Crystal record: InCuHfSe3 (Cmcm)

The starting structure is a calculated one from the Open Quantum Materials Database.

Method
We optimised the atoms and lattice with plane-wave PBEsol in our DFT code, keeping the symmetry. We then ran the hybrid HSE06 (our DFT code) on the result. For comparison we relaxed it with the machine-learned potential PET-OMat-S.

Computing times, on virtual CPUs of a shared AMD EPYC server
Method | k-points | One run
PBEsol (our DFT code) | 9×9×3 | 1.9 min on 1 CPU
r2SCAN (our DFT code) | 9×9×3 | 2.3 min on 2 CPUs
r2SCAN-L (VASP) | 9×9×3 | not given
HSE03 (our DFT code) | 5×5×2 | 55 s on 4 CPUs
HSE06 (our DFT code) | 9×9×3 | 95 s on 16 CPUs
PET-OMat-S | n/a | under 1 s on 1 CPU
One run is the wall time to compute the 12-atom cell from scratch, at fixed geometry with those k-points, plus any analysis of its bands, orbitals and charges, which differs between methods.

For the thermal conductivity, force constants were fitted to randomly displaced supercells, with k-meshes of their own, for the phonons' Boltzmann equation with three-phonon, four-phonon and isotope scattering. The crystal is perfect, ordered and at its 0 K volume, and conduction and scattering by electrons are left out. With PBEsol, half of about 90 measured crystals came within a fifth and nine in ten within a factor of 1.7, not counting the softest and most anharmonic, for which no value is given. Heat that tunnels between modes is added, by Wigner's formula. Where vibrations are sensitive to thermal motion, as here, PBEsol has typically come out a sixth too low.

Structure
data_InCuHfSe3
_symmetry_space_group_name_H-M 'Cmcm'
_symmetry_Int_Tables_number 63
_cell_length_a 3.754
_cell_length_b 14.142
_cell_length_c 9.92
_cell_angle_alpha 90
_cell_angle_beta 90
_cell_angle_gamma 90
loop_
_atom_site_label
_atom_site_fract_x
_atom_site_fract_y
_atom_site_fract_z
Cu1 0 0.537 0.25
Se1 0 0.0711 0.75
Se2 0 0.6315 0.0493
In1 0 0.2483 0.25
Hf1 0 0 0

Properties
Property | Method and value
Band gap (eV) | PBEsol gives 0.21, HSE06 gives 0.71
Formation energy (eV/atom) | PBEsol gives −0.798, PET-OMat-S gives −0.809
Volume per atom (Å³) | PBEsol gives 21.94, PET-OMat-S gives 23.66
Mean lattice thermal conductivity at 300 K (W/(m K)) | PBEsol gives 0.882

The PBEsol gap is so narrow that the bands may be crossed or inverted.

Stability
At 0 K, PBEsol finds no imaginary vibration at the zone centre.